Relaxed structures: Hf2CO

Films of Hf2CO with (10-10) faces were cut to different thicknesses. Each has the bulk's composition, and bare surfaces. Indices refer to the conventional cell of the ordered crystal (R-3m). On the cubic axes of the simpler crystal in which C and O aren't told apart, (10-10) is of the type {211}. The in-plane lattice was held at the bulk's, and all atoms relaxed.

Hf2CO (R-3m), relaxed in PBE (Quantum ESPRESSO):
{"group": "R-3m", "cell": {"a": 3.26, "c": 16.11}, "sites": [["C", "3a", 0, 0, 0], ["Hf", "6c", 0, 0, 0.2577], ["O", "3b", 0, 0, 0.5]]}

The (10-10) surface of Hf2CO (R-3m), 3.8 Å film, relaxed in PBE (Quantum ESPRESSO):
16
Lattice="3.2601 0 0 0 16.1102 0 0 0 15.8191" pbc="T T F"
Hf 1.63 1.171 6.133
O 0 2.644 6.124
O 1.63 13.718 6.914
Hf 1.63 4.307 7.122
C 1.63 6.518 7.318
Hf 1.63 8.769 7.36
Hf 0 14.865 7.633
C 0 10.369 7.677
C 1.63 0.371 8.142
Hf 1.63 11.985 8.186
Hf 0 1.971 8.459
C 0 4.222 8.501
Hf 0 6.433 8.697
O 0 13.133 8.905
O 1.63 8.096 9.695
Hf 0 9.569 9.686

The (10-10) surface of Hf2CO (R-3m), 4.7 Å film, relaxed in PBE (Quantum ESPRESSO):
20
Lattice="3.2601 0 0 0 16.1102 0 0 0 16.7588" pbc="T T F"
O 1.63 14.072 6.17
Hf 1.63 9.105 6.704
Hf 0 15.216 6.938
Hf 1.63 2.03 7.137
C 0 10.582 7.077
C 1.63 4.359 7.223
Hf 1.63 12.18 7.336
Hf 0 5.7 7.356
O 0 13.616 8.266
C 1.63 0 8.379
O 1.63 8.055 8.379
O 0 2.494 8.493
Hf 1.63 3.93 9.423
Hf 0 10.41 9.402
C 1.63 11.751 9.536
Hf 1.63 14.081 9.622
C 0 5.529 9.682
Hf 0 0.894 9.821
Hf 1.63 7.005 10.055
O 1.63 2.038 10.589

The (10-10) surface of Hf2CO (R-3m), 5.6 Å film, relaxed in PBE (Quantum ESPRESSO):
24
Lattice="3.2601 0 0 0 16.1102 0 0 0 17.6986" pbc="T T F"
C 1.63 5.394 6.537
Hf 1.63 9.329 6.71
Hf 1.63 1.232 6.751
O 1.63 13.654 6.912
Hf 0 6.492 7.196
C 0 10.647 7.415
O 0 2.581 7.527
Hf 0 14.79 7.525
Hf 1.63 4.06 8.121
Hf 1.63 11.969 8.233
O 1.63 8.084 8.39
C 1.63 0.05 8.504
C 0 5.32 9.195
O 0 13.397 9.308
Hf 0 9.511 9.466
Hf 0 1.31 9.577
O 1.63 2.789 10.171
Hf 1.63 6.691 10.173
C 1.63 10.833 10.283
Hf 1.63 14.989 10.502
O 0 7.826 10.786
Hf 0 4.138 10.948
Hf 0 12.151 10.989
C 0 16.086 11.162
